Orthorhombic In2Ga5P7 from first principles

The starting structure is that of GaP (F-43m), with 2/7 of the Ga replaced by In in one ordered arrangement.

We optimised the atoms and lattice with plane-wave r2SCAN in our DFT code, keeping the symmetry. For comparison we relaxed it with PBEsol (our DFT code) and the machine-learned potential SevenNet-0.

Computing times, on virtual CPUs of a shared Intel Xeon (Granite Rapids) server
Method | k-points | One run
r2SCAN (our DFT code) | 6×6×6 | 2.5 min on 4 CPUs
r2SCAN (VASP) | 6×6×6 | not given
PBEsol (our DFT code) | 6×6×6 | 2.8 min on 2 CPUs
TPSS (VASP) | 6×6×6 | not given
r2SCANh (our DFT code) | 3×3×3 | 1.9 min on 8 CPUs
SevenNet-0 | n/a | under 1 s on 1 CPU
One run is the wall time to compute the 14-atom cell from scratch, at fixed geometry with those k-points, plus any analysis of its bands, orbitals and charges, which differs between methods.

The formation energy's elemental references include orthorhombic P. The hardness isn't simulated, but is estimated as 0.151 times the shear modulus, by Teter's empirical rule. In tests on known covalent crystals, that was typically within 20% of the measured hardness, and at times 50% off. It leaves out the hardening of real samples by alloying, dopants and other defects.

Property | r2SCAN | PBEsol | SevenNet-0
Formation energy (eV/atom) | −0.463 | −0.335 | −0.351
Bulk modulus (GPa) | n/a | 78 | 69
Vickers hardness estimate (GPa) | n/a | 6.9 | 4.4
Shear modulus (GPa) | n/a | 45 | 29

At 0 K, PBEsol finds no imaginary vibration at the zone centre.

The crystal is orthorhombic (Imm2). Its primitive cell in fractional coordinates:
a, b, c = 3.94, 5.566, 14.28 Å; α, β, γ = 101.24°, 97.93°, 90°
P 0.709 0.9303 0.418
P 0.291 0.5123 0.582
P 0.8639 0.1253 0.7278
P 0.4312 0.6901 0.8623
P 0 0.2581 0
P 0.5688 0.8278 0.1377
P 0.1361 0.3975 0.2722
Ga 0.3632 0.3634 0.7265
Ga 0.9315 0.9346 0.863
Ga 0.5 0.5038 0
Ga 0.0685 0.0716 0.137
Ga 0.6368 0.637 0.2735
In 0.2111 0.2102 0.4222
In 0.7889 0.788 0.5778